Relaxed structures: Cs3K2AgSb2

Biaxial strain was applied to Cs3K2AgSb2 in the (0001) plane. Positive strain is tensile. Indices refer to the conventional cell of the ordered crystal (R-3m). The atoms and the rest of the lattice relaxed, so that the only stress is the imposed one.

Cs3K2AgSb2 (R-3m), relaxed in LDA (VASP):
{"group": "R-3m", "cell": {"a": 6.052, "c": 28.57}, "sites": [["Ag", "3b", 0, 0, 0.5], ["Cs", "3a", 0, 0, 0], ["Cs", "6c", 0, 0, 0.1368], ["K", "6c", 0, 0, 0.2849], ["Sb", "6c", 0, 0, 0.4077]]}

Cs3K2AgSb2 (R-3m), relaxed in r2SCAN+SOC (our DFT code):
{"group": "R-3m", "cell": {"a": 6.267, "c": 29.517}, "sites": [["Ag", "3b", 0, 0, 0.5], ["Cs", "3a", 0, 0, 0], ["Cs", "6c", 0, 0, 0.1367], ["K", "6c", 0, 0, 0.2854], ["Sb", "6c", 0, 0, 0.4087]]}

Cs3K2AgSb2 (R-3m), relaxed in OFR2 (VASP):
{"group": "R-3m", "cell": {"a": 6.17, "c": 29.138}, "sites": [["Ag", "3b", 0, 0, 0.5], ["Cs", "3a", 0, 0, 0], ["Cs", "6c", 0, 0, 0.1361], ["K", "6c", 0, 0, 0.2853], ["Sb", "6c", 0, 0, 0.4083]]}

Cs3K2AgSb2 (R-3m), relaxed in TPSSh (VASP):
{"group": "R-3m", "cell": {"a": 6.314, "c": 29.742}, "sites": [["Ag", "3b", 0, 0, 0.5], ["Cs", "3a", 0, 0, 0], ["Cs", "6c", 0, 0, 0.136], ["K", "6c", 0, 0, 0.2848], ["Sb", "6c", 0, 0, 0.4092]]}

Cs3K2AgSb2 (R-3m), -1.5% biaxial strain in the (0001) plane, relaxed in HSE06 (our DFT code):
{"group": "R-3m", "cell": {"a": 6.202, "c": 29.854}, "sites": [["Ag", "3b", 0, 0, 0.5], ["Cs", "3a", 0, 0, 0], ["Cs", "6c", 0, 0, 0.1345], ["K", "6c", 0, 0, 0.2846], ["Sb", "6c", 0, 0, 0.4092]]}

Cs3K2AgSb2 (R-3m), -1.5% biaxial strain in the (0001) plane, relaxed in PBEsol (our DFT code):
{"group": "R-3m", "cell": {"a": 6.08, "c": 29.249}, "sites": [["Ag", "3b", 0, 0, 0.5], ["Cs", "3a", 0, 0, 0], ["Cs", "6c", 0, 0, 0.1357], ["K", "6c", 0, 0, 0.2842], ["Sb", "6c", 0, 0, 0.4086]]}

Cs3K2AgSb2 (R-3m), -1.5% biaxial strain in the (0001) plane, relaxed in r2SCAN (our DFT code):
{"group": "R-3m", "cell": {"a": 6.173, "c": 29.644}, "sites": [["Ag", "3b", 0, 0, 0.5], ["Cs", "3a", 0, 0, 0], ["Cs", "6c", 0, 0, 0.1365], ["K", "6c", 0, 0, 0.2852], ["Sb", "6c", 0, 0, 0.4089]]}

Cs3K2AgSb2 (R-3m), -1.5% biaxial strain in the (0001) plane, relaxed in LDA (VASP):
{"group": "R-3m", "cell": {"a": 5.96, "c": 28.709}, "sites": [["Ag", "3b", 0, 0, 0.5], ["Cs", "3a", 0, 0, 0], ["Cs", "6c", 0, 0, 0.1366], ["K", "6c", 0, 0, 0.2848], ["Sb", "6c", 0, 0, 0.408]]}

Cs3K2AgSb2 (R-3m), -1.5% biaxial strain in the (0001) plane, relaxed in r2SCAN+SOC (our DFT code):
{"group": "R-3m", "cell": {"a": 6.174, "c": 29.641}, "sites": [["Ag", "3b", 0, 0, 0.5], ["Cs", "3a", 0, 0, 0], ["Cs", "6c", 0, 0, 0.1365], ["K", "6c", 0, 0, 0.2851], ["Sb", "6c", 0, 0, 0.4089]]}

Cs3K2AgSb2 (R-3m), -1.5% biaxial strain in the (0001) plane, relaxed in OFR2 (VASP):
{"group": "R-3m", "cell": {"a": 6.079, "c": 29.263}, "sites": [["Ag", "3b", 0, 0, 0.5], ["Cs", "3a", 0, 0, 0], ["Cs", "6c", 0, 0, 0.1359], ["K", "6c", 0, 0, 0.2851], ["Sb", "6c", 0, 0, 0.4085]]}

Cs3K2AgSb2 (R-3m), -1.5% biaxial strain in the (0001) plane, relaxed in TPSSh (VASP):
{"group": "R-3m", "cell": {"a": 6.219, "c": 29.853}, "sites": [["Ag", "3b", 0, 0, 0.5], ["Cs", "3a", 0, 0, 0], ["Cs", "6c", 0, 0, 0.1358], ["K", "6c", 0, 0, 0.2843], ["Sb", "6c", 0, 0, 0.4094]]}

Cs3K2AgSb2 (R-3m), -3% biaxial strain in the (0001) plane, relaxed in HSE06 (our DFT code):
{"group": "R-3m", "cell": {"a": 6.108, "c": 30.01}, "sites": [["Ag", "3b", 0, 0, 0.5], ["Cs", "3a", 0, 0, 0], ["Cs", "6c", 0, 0, 0.1343], ["K", "6c", 0, 0, 0.2842], ["Sb", "6c", 0, 0, 0.4094]]}

Cs3K2AgSb2 (R-3m), -3% biaxial strain in the (0001) plane, relaxed in PBEsol (our DFT code):
{"group": "R-3m", "cell": {"a": 5.988, "c": 29.399}, "sites": [["Ag", "3b", 0, 0, 0.5], ["Cs", "3a", 0, 0, 0], ["Cs", "6c", 0, 0, 0.1355], ["K", "6c", 0, 0, 0.284], ["Sb", "6c", 0, 0, 0.4088]]}

Cs3K2AgSb2 (R-3m), -3% biaxial strain in the (0001) plane, relaxed in r2SCAN (our DFT code):
{"group": "R-3m", "cell": {"a": 6.079, "c": 29.796}, "sites": [["Ag", "3b", 0, 0, 0.5], ["Cs", "3a", 0, 0, 0], ["Cs", "6c", 0, 0, 0.1363], ["K", "6c", 0, 0, 0.2849], ["Sb", "6c", 0, 0, 0.4092]]}

Cs3K2AgSb2 (R-3m), -3% biaxial strain in the (0001) plane, relaxed in LDA (VASP):
{"group": "R-3m", "cell": {"a": 5.87, "c": 28.877}, "sites": [["Ag", "3b", 0, 0, 0.5], ["Cs", "3a", 0, 0, 0], ["Cs", "6c", 0, 0, 0.1364], ["K", "6c", 0, 0, 0.2849], ["Sb", "6c", 0, 0, 0.4083]]}

Cs3K2AgSb2 (R-3m), -3% biaxial strain in the (0001) plane, relaxed in r2SCAN+SOC (our DFT code):
{"group": "R-3m", "cell": {"a": 6.079, "c": 29.794}, "sites": [["Ag", "3b", 0, 0, 0.5], ["Cs", "3a", 0, 0, 0], ["Cs", "6c", 0, 0, 0.1363], ["K", "6c", 0, 0, 0.2849], ["Sb", "6c", 0, 0, 0.4092]]}

Cs3K2AgSb2 (R-3m), -3% biaxial strain in the (0001) plane, relaxed in OFR2 (VASP):
{"group": "R-3m", "cell": {"a": 5.986, "c": 29.416}, "sites": [["Ag", "3b", 0, 0, 0.5], ["Cs", "3a", 0, 0, 0], ["Cs", "6c", 0, 0, 0.1357], ["K", "6c", 0, 0, 0.2849], ["Sb", "6c", 0, 0, 0.4088]]}

Cs3K2AgSb2 (R-3m), -3% biaxial strain in the (0001) plane, relaxed in TPSSh (VASP):
{"group": "R-3m", "cell": {"a": 6.125, "c": 29.993}, "sites": [["Ag", "3b", 0, 0, 0.5], ["Cs", "3a", 0, 0, 0], ["Cs", "6c", 0, 0, 0.1356], ["K", "6c", 0, 0, 0.2838], ["Sb", "6c", 0, 0, 0.4096]]}

Cs3K2AgSb2 (R-3m), -4.5% biaxial strain in the (0001) plane, relaxed in HSE06 (our DFT code):
{"group": "R-3m", "cell": {"a": 6.013, "c": 30.197}, "sites": [["Ag", "3b", 0, 0, 0.5], ["Cs", "3a", 0, 0, 0], ["Cs", "6c", 0, 0, 0.1342], ["K", "6c", 0, 0, 0.2837], ["Sb", "6c", 0, 0, 0.4098]]}

Cs3K2AgSb2 (R-3m), -4.5% biaxial strain in the (0001) plane, relaxed in PBEsol (our DFT code):
{"group": "R-3m", "cell": {"a": 5.895, "c": 29.582}, "sites": [["Ag", "3b", 0, 0, 0.5], ["Cs", "3a", 0, 0, 0], ["Cs", "6c", 0, 0, 0.1354], ["K", "6c", 0, 0, 0.2838], ["Sb", "6c", 0, 0, 0.4092]]}

Cs3K2AgSb2 (R-3m), -4.5% biaxial strain in the (0001) plane, relaxed in r2SCAN (our DFT code):
{"group": "R-3m", "cell": {"a": 5.985, "c": 29.981}, "sites": [["Ag", "3b", 0, 0, 0.5], ["Cs", "3a", 0, 0, 0], ["Cs", "6c", 0, 0, 0.1361], ["K", "6c", 0, 0, 0.2848], ["Sb", "6c", 0, 0, 0.4095]]}

Cs3K2AgSb2 (R-3m), -4.5% biaxial strain in the (0001) plane, relaxed in LDA (VASP):
{"group": "R-3m", "cell": {"a": 5.779, "c": 29.08}, "sites": [["Ag", "3b", 0, 0, 0.5], ["Cs", "3a", 0, 0, 0], ["Cs", "6c", 0, 0, 0.1362], ["K", "6c", 0, 0, 0.285], ["Sb", "6c", 0, 0, 0.4086]]}

Cs3K2AgSb2 (R-3m), -4.5% biaxial strain in the (0001) plane, relaxed in r2SCAN+SOC (our DFT code):
{"group": "R-3m", "cell": {"a": 5.985, "c": 29.98}, "sites": [["Ag", "3b", 0, 0, 0.5], ["Cs", "3a", 0, 0, 0], ["Cs", "6c", 0, 0, 0.1361], ["K", "6c", 0, 0, 0.2847], ["Sb", "6c", 0, 0, 0.4095]]}

Cs3K2AgSb2 (R-3m), -4.5% biaxial strain in the (0001) plane, relaxed in OFR2 (VASP):
{"group": "R-3m", "cell": {"a": 5.894, "c": 29.602}, "sites": [["Ag", "3b", 0, 0, 0.5], ["Cs", "3a", 0, 0, 0], ["Cs", "6c", 0, 0, 0.1356], ["K", "6c", 0, 0, 0.2848], ["Sb", "6c", 0, 0, 0.4091]]}

Cs3K2AgSb2 (R-3m), -4.5% biaxial strain in the (0001) plane, relaxed in TPSSh (VASP):
{"group": "R-3m", "cell": {"a": 6.03, "c": 30.163}, "sites": [["Ag", "3b", 0, 0, 0.5], ["Cs", "3a", 0, 0, 0], ["Cs", "6c", 0, 0, 0.1355], ["K", "6c", 0, 0, 0.2834], ["Sb", "6c", 0, 0, 0.4099]]}

Cs3K2AgSb2 (R-3m), -4.5% biaxial strain in the (0001) plane, other dimensions held, relaxed in HSE06 (our DFT code):
{"group": "R-3m", "cell": {"a": 6.013, "c": 29.729}, "sites": [["Ag", "3b", 0, 0, 0.5], ["Cs", "3a", 0, 0, 0], ["Cs", "6c", 0, 0, 0.1347], ["K", "6c", 0, 0, 0.2843], ["Sb", "6c", 0, 0, 0.409]]}

Cs3K2AgSb2 (R-3m), -4.5% biaxial strain in the (0001) plane, other dimensions held, relaxed in PBEsol (our DFT code):
{"group": "R-3m", "cell": {"a": 5.895, "c": 29.132}, "sites": [["Ag", "3b", 0, 0, 0.5], ["Cs", "3a", 0, 0, 0], ["Cs", "6c", 0, 0, 0.1357], ["K", "6c", 0, 0, 0.2841], ["Sb", "6c", 0, 0, 0.4083]]}

Cs3K2AgSb2 (R-3m), -4.5% biaxial strain in the (0001) plane, other dimensions held, relaxed in r2SCAN (our DFT code):
{"group": "R-3m", "cell": {"a": 5.985, "c": 29.513}, "sites": [["Ag", "3b", 0, 0, 0.5], ["Cs", "3a", 0, 0, 0], ["Cs", "6c", 0, 0, 0.1365], ["K", "6c", 0, 0, 0.285], ["Sb", "6c", 0, 0, 0.4087]]}

Cs3K2AgSb2 (R-3m), -4.5% biaxial strain in the (0001) plane, other dimensions held, relaxed in LDA (VASP):
{"group": "R-3m", "cell": {"a": 5.779, "c": 28.57}, "sites": [["Ag", "3b", 0, 0, 0.5], ["Cs", "3a", 0, 0, 0], ["Cs", "6c", 0, 0, 0.1366], ["K", "6c", 0, 0, 0.2849], ["Sb", "6c", 0, 0, 0.4077]]}

Cs3K2AgSb2 (R-3m), -4.5% biaxial strain in the (0001) plane, other dimensions held, relaxed in r2SCAN+SOC (our DFT code):
{"group": "R-3m", "cell": {"a": 5.985, "c": 29.519}, "sites": [["Ag", "3b", 0, 0, 0.5], ["Cs", "3a", 0, 0, 0], ["Cs", "6c", 0, 0, 0.1365], ["K", "6c", 0, 0, 0.285], ["Sb", "6c", 0, 0, 0.4087]]}

Cs3K2AgSb2 (R-3m), -4.5% biaxial strain in the (0001) plane, other dimensions held, relaxed in OFR2 (VASP):
{"group": "R-3m", "cell": {"a": 5.894, "c": 29.135}, "sites": [["Ag", "3b", 0, 0, 0.5], ["Cs", "3a", 0, 0, 0], ["Cs", "6c", 0, 0, 0.136], ["K", "6c", 0, 0, 0.2849], ["Sb", "6c", 0, 0, 0.4083]]}

Cs3K2AgSb2 (R-3m), -4.5% biaxial strain in the (0001) plane, other dimensions held, relaxed in TPSSh (VASP):
{"group": "R-3m", "cell": {"a": 6.03, "c": 29.742}, "sites": [["Ag", "3b", 0, 0, 0.5], ["Cs", "3a", 0, 0, 0], ["Cs", "6c", 0, 0, 0.1358], ["K", "6c", 0, 0, 0.2839], ["Sb", "6c", 0, 0, 0.4092]]}
